Relaxed structures: Ta3VO10

Shear strain was applied to Ta3VO10 between [001] and [100]. The strain is the decrease of the right angle between them, in hundredths of a radian. Indices refer to the conventional cell of the ordered crystal (Amm2). On the tetragonal axes of the simpler crystal in which V and Ta aren't told apart, [001] is of the type <001> and [100] is of the type <110>. Only the atoms relaxed in the strained cells.

Ta3VO10 (Amm2), relaxed in PBE (CP2K) (doubtful: the cell's symmetry or starting geometry may have kept it from a lower structure):
{"group": "Amm2", "cell": {"a": 7.026, "b": 7.058, "c": 9.285}, "sites": [["O", "2a", 0, 0, 0.9943], ["O", "2b", 0.5, 0, 0.5127], ["O", "4c", 0.2159, 0, 0.3153], ["O", "4c", 0.2876, 0, 0.7963], ["O", "4d", 0, 0.2206, 0.6854], ["O", "4e", 0.5, 0.2222, 0.1995], ["Ta", "2a", 0, 0, 0.2024], ["Ta", "2a", 0, 0, 0.7922], ["Ta", "2b", 0.5, 0, 0.3037], ["V", "2b", 0.5, 0, 0.7015]]}

Ta3VO10 (Amm2), +1.5% shear strain between [001] and [100], relaxed in PBEsol (VASP) (doubtful):
{"group": "Cm", "cell": {"a": 9.287, "b": 7.033, "c": 7.011, "beta": 90.86}, "sites": [["O", "2a", 0.0062, 0, 0.005], ["O", "2a", 0.1803, 0.5, 0.7861], ["O", "2a", 0.1884, 0.5, 0.2204], ["O", "2a", 0.1984, 0, 0.7092], ["O", "2a", 0.2103, 0, 0.2839], ["O", "2a", 0.4865, 0, 0.4918], ["O", "4b", 0.2984, 0.2735, 0.5079], ["O", "4b", 0.3166, 0.2212, 0.0001], ["Ta", "2a", 0.1947, 0.5, 0.504], ["Ta", "2a", 0.208, 0, 0.9853], ["Ta", "2a", 0.2985, 0.5, 0.0028], ["V", "2a", 0.2987, 0, 0.4956]]}

Ta3VO10 (Amm2), +1.5% shear strain between [001] and [100], relaxed in r2SCAN (VASP):
{"group": "Cm", "cell": {"a": 9.267, "b": 7.031, "c": 7.005, "beta": 90.86}, "sites": [["O", "2a", 0.0063, 0, 0.0046], ["O", "2a", 0.1792, 0.5, 0.7867], ["O", "2a", 0.1872, 0.5, 0.2197], ["O", "2a", 0.1972, 0, 0.7082], ["O", "2a", 0.2081, 0, 0.2854], ["O", "2a", 0.4866, 0, 0.4917], ["O", "4b", 0.3003, 0.2747, 0.5079], ["O", "4b", 0.3173, 0.2207, 0.0001], ["Ta", "2a", 0.1955, 0.5, 0.5039], ["Ta", "2a", 0.2083, 0, 0.9853], ["Ta", "2a", 0.2981, 0.5, 0.0028], ["V", "2a", 0.2985, 0, 0.4957]]}

Ta3VO10 (Amm2), +1.5% shear strain between [001] and [100], relaxed in PBE (CP2K):
{"group": "Cm", "cell": {"a": 9.286, "b": 7.058, "c": 7.027, "beta": 90.86}, "sites": [["O", "2a", 0.0057, 0, 0.0073], ["O", "2a", 0.1807, 0.5, 0.7874], ["O", "2a", 0.1901, 0.5, 0.2202], ["O", "2a", 0.1952, 0, 0.7079], ["O", "2a", 0.2102, 0, 0.2856], ["O", "2a", 0.4885, 0, 0.4907], ["O", "4b", 0.3008, 0.277, 0.5091], ["O", "4b", 0.3135, 0.2204, 0.9996], ["Ta", "2a", 0.1969, 0.5, 0.505], ["Ta", "2a", 0.2067, 0, 0.9806], ["Ta", "2a", 0.2979, 0.5, 0.0032], ["V", "2a", 0.2995, 0, 0.4948]]}

Ta3VO10 (Amm2), +3% shear strain between [001] and [100], relaxed in PBEsol (VASP) (doubtful):
{"group": "Cm", "cell": {"a": 9.288, "b": 7.033, "c": 7.011, "beta": 91.72}, "sites": [["O", "2a", 0.006, 0, 0.0001], ["O", "2a", 0.1798, 0.5, 0.7853], ["O", "2a", 0.1889, 0.5, 0.2199], ["O", "2a", 0.2002, 0, 0.7092], ["O", "2a", 0.2082, 0, 0.2845], ["O", "2a", 0.4866, 0, 0.4873], ["O", "4b", 0.2987, 0.2734, 0.5099], ["O", "4b", 0.3163, 0.2211, 0.0049], ["Ta", "2a", 0.195, 0.5, 0.5024], ["Ta", "2a", 0.2079, 0, 0.9838], ["Ta", "2a", 0.2985, 0.5, 0.0029], ["V", "2a", 0.2989, 0, 0.4952]]}

Ta3VO10 (Amm2), +3% shear strain between [001] and [100], relaxed in r2SCAN (VASP):
{"group": "Cm", "cell": {"a": 9.268, "b": 7.031, "c": 7.006, "beta": 91.72}, "sites": [["O", "2a", 0.006, 0, 0.9992], ["O", "2a", 0.1785, 0.5, 0.7858], ["O", "2a", 0.188, 0.5, 0.2193], ["O", "2a", 0.1989, 0, 0.7082], ["O", "2a", 0.2059, 0, 0.2861], ["O", "2a", 0.4867, 0, 0.4865], ["O", "4b", 0.3007, 0.2747, 0.5103], ["O", "4b", 0.3169, 0.2206, 0.0049], ["Ta", "2a", 0.1958, 0.5, 0.5024], ["Ta", "2a", 0.2081, 0, 0.9838], ["Ta", "2a", 0.298, 0.5, 0.0028], ["V", "2a", 0.2989, 0, 0.4954]]}

Ta3VO10 (Amm2), +3% shear strain between [001] and [100], relaxed in PBE (CP2K):
{"group": "Cm", "cell": {"a": 9.286, "b": 7.058, "c": 7.027, "beta": 91.72}, "sites": [["O", "2a", 0.0053, 0, 0.0021], ["O", "2a", 0.1797, 0.5, 0.7868], ["O", "2a", 0.1913, 0.5, 0.2202], ["O", "2a", 0.1967, 0, 0.7077], ["O", "2a", 0.2082, 0, 0.2865], ["O", "2a", 0.4887, 0, 0.4852], ["O", "4b", 0.3013, 0.277, 0.5118], ["O", "4b", 0.313, 0.2203, 0.0035], ["Ta", "2a", 0.1973, 0.5, 0.5037], ["Ta", "2a", 0.2065, 0, 0.9792], ["Ta", "2a", 0.2977, 0.5, 0.0033], ["V", "2a", 0.2999, 0, 0.4946]]}

Ta3VO10 (Amm2), +4.5% shear strain between [001] and [100], relaxed in PBEsol (VASP) (doubtful):
{"group": "Cm", "cell": {"a": 9.29, "b": 7.033, "c": 7.012, "beta": 92.58}, "sites": [["O", "2a", 0.0058, 0, 0.9948], ["O", "2a", 0.1796, 0.5, 0.7842], ["O", "2a", 0.1893, 0.5, 0.2191], ["O", "2a", 0.202, 0, 0.7094], ["O", "2a", 0.2059, 0, 0.2851], ["O", "2a", 0.4866, 0, 0.4833], ["O", "4b", 0.2989, 0.2734, 0.5116], ["O", "4b", 0.3161, 0.2211, 0.0096], ["Ta", "2a", 0.1951, 0.5, 0.5005], ["Ta", "2a", 0.2078, 0, 0.9831], ["Ta", "2a", 0.2986, 0.5, 0.003], ["V", "2a", 0.2992, 0, 0.4951]]}

Ta3VO10 (Amm2), +4.5% shear strain between [001] and [100], relaxed in r2SCAN (VASP):
{"group": "Cm", "cell": {"a": 9.269, "b": 7.031, "c": 7.007, "beta": 92.58}, "sites": [["O", "2a", 0.0058, 0, 0.9933], ["O", "2a", 0.1785, 0.5, 0.7846], ["O", "2a", 0.1881, 0.5, 0.2182], ["O", "2a", 0.2014, 0, 0.7089], ["O", "2a", 0.2031, 0, 0.2869], ["O", "2a", 0.4865, 0, 0.4825], ["O", "4b", 0.3008, 0.2746, 0.5116], ["O", "4b", 0.3169, 0.2206, 0.0101], ["Ta", "2a", 0.1958, 0.5, 0.5001], ["Ta", "2a", 0.2082, 0, 0.9837], ["Ta", "2a", 0.2981, 0.5, 0.0028], ["V", "2a", 0.299, 0, 0.4954]]}

Ta3VO10 (Amm2), +4.5% shear strain between [001] and [100], relaxed in PBE (CP2K):
{"group": "Cm", "cell": {"a": 9.288, "b": 7.058, "c": 7.028, "beta": 92.58}, "sites": [["O", "2a", 0.0051, 0, 0.9977], ["O", "2a", 0.1793, 0.5, 0.7859], ["O", "2a", 0.192, 0.5, 0.2197], ["O", "2a", 0.1978, 0, 0.7076], ["O", "2a", 0.2063, 0, 0.287], ["O", "2a", 0.4887, 0, 0.4815], ["O", "4b", 0.3015, 0.2768, 0.514], ["O", "4b", 0.3128, 0.2202, 0.0071], ["Ta", "2a", 0.1976, 0.5, 0.5021], ["Ta", "2a", 0.2064, 0, 0.9782], ["Ta", "2a", 0.2978, 0.5, 0.0034], ["V", "2a", 0.3002, 0, 0.4947]]}
